Computed properties of CeYPd2Sb4 (P4/nmm)

This crystal was modelled from CePdSb2 (P4/nmm) by making a 2 + 2 superlattice of Ce and Y (001) planes.

We optimised the atoms and lattice with plane-wave PBEsol in VASP, keeping the symmetry. We then ran optB86b-vdW+SOC (VASP) on the result. For comparison we relaxed it with the hybrid HSE06 (our DFT code) and the machine-learned potential MACE-MPA-0.

Computing times, on virtual CPUs of a shared AMD EPYC server
Method | k-points | One run
PBEsol (VASP) | 7×7×2 | not given
optB86b-vdW+SOC (VASP) | 7×7×2 | not given
r2SCAN-L (VASP) | 7×7×2 | not given
r2SCAN (VASP) | 7×7×2 | not given
HSE06 (our DFT code) | 7×7×2 | 5.5 min on 16 CPUs
MACE-MPA-0 | n/a | under 1 s on 1 CPU
One run is the wall time to compute the 16-atom cell from scratch, at fixed geometry with those k-points, plus any analysis of its bands, orbitals and charges, which differs between methods.

HSE06 tends to make a metal's bands too wide and its moments too large, so a GGA is often nearer to measurement. The density of states is a broadened average over interpolated bands, and can be 20% or more from the value at the Fermi level itself.

The crystal is tetragonal (P4/nmm). Its primitive cell in fractional coordinates:
a, b, c = 4.378, 4.378, 19.032 Å; α, β, γ = 90°, 90°, 90°
Pd 0 0 0.0035
Pd 0 0 0.4965
Pd 0.5 0.5 0.0035
Pd 0.5 0.5 0.4965
Sb 0 0 0.25
Sb 0 0 0.75
Sb 0.5 0.5 0.25
Sb 0.5 0.5 0.75
Sb 0.5 0 0.4136
Sb 0.5 0 0.919
Sb 0 0.5 0.0864
Sb 0 0.5 0.581
Y 0.5 0 0.1232
Y 0 0.5 0.3768
Ce 0.5 0 0.6222
Ce 0 0.5 0.8778

Formation energy (eV/atom): PBEsol gives −0.845, HSE06 gives −0.982, MACE-MPA-0 gives −0.830
Volume per atom (Å³): PBEsol gives 22.80, HSE06 gives 23.25, MACE-MPA-0 gives 23.91
Bulk modulus (GPa): MACE-MPA-0 gives 74
Density of states within 0.4 eV of E_F (states/eV per atom): HSE06 gives 0.63, optB86b-vdW+SOC gives 1.36

It has no band gap in PBEsol, and the states at the Fermi level are mainly Ce f and Sb p. It has none in HSE06 either.

At 0 K, MACE-MPA-0 finds no imaginary vibration in a supercell of 64 atoms.